SrIr4Ga2Ge4 (I-42m)

The starting structure is a calculated one, made by putting other elements into a structure from the Materials Project or the Crystallography Open Database and relaxing it with the learned potential PET-OMat.

Method
The geometry is from r2SCAN (our DFT code, 500 eV cutoff) under symmetry constraints. Single-point runs followed with the hybrid HSE06 (our DFT code). Values from PBEsol (our DFT code) follow a separate relaxation.

Computing times, on virtual CPUs of a shared AMD EPYC server
Method | k-points | One run
r2SCAN (our DFT code) | 6×6×6 | 99 s on 1 CPU
r2SCAN (VASP) | 6×6×6 | not given
PBEsol (our DFT code) | 6×6×6 | 64 s on 1 CPU
OFR2 (VASP) | 6×6×6 | not given
r2SCAN+SOC (our DFT code) | 6×6×6 | 2.4 min on 2 CPUs
HISS (our DFT code) | 6×6×6 | 87 s on 8 CPUs
HSE06 (our DFT code) | 6×6×6 | 90 s on 8 CPUs
One run is the wall time to compute the 11-atom cell from scratch, at fixed geometry with those k-points, plus any analysis of its bands, orbitals and charges, which differs between methods.

Spin-orbit coupling is left out of the properties listed below, though the crystal holds Ir.

Structure
The crystal is tetragonal (I-42m). Its primitive cell in JSON:
{"lattice_angstrom": [[-3.3424, 3.3424, 4.4661], [3.3424, -3.3424, 4.4661], [3.3424, 3.3424, -4.4661]], "species": ["Ga", "Ga", "Ge", "Ge", "Ge", "Ge", "Sr", "Ir", "Ir", "Ir", "Ir"], "fractional": [[0.5, 0.0, 0.5], [0.0, 0.5, 0.5], [0.8769, 0.8769, 0.3643], [0.1231, 0.4875, 0.0], [0.5125, 0.5125, 0.6357], [0.4875, 0.1231, 0.0], [0.0, 0.0, 0.0], [0.5737, 0.5737, 0.334], [0.4263, 0.7603, 0.0], [0.2397, 0.2397, 0.666], [0.7603, 0.4263, 0.0]]}

Properties
Method | Band gap (eV) | Formation energy (eV/atom) | Volume per atom (Å³) | Bulk modulus (GPa)
r2SCAN | 0.14 | −0.562 | 18.14 | n/a
HSE06 | 0.36 | n/a | n/a | n/a
PBEsol | 0.11 | −0.530 | 17.95 | 152

Stability
At 0 K, PBEsol finds no imaginary vibration at the zone centre.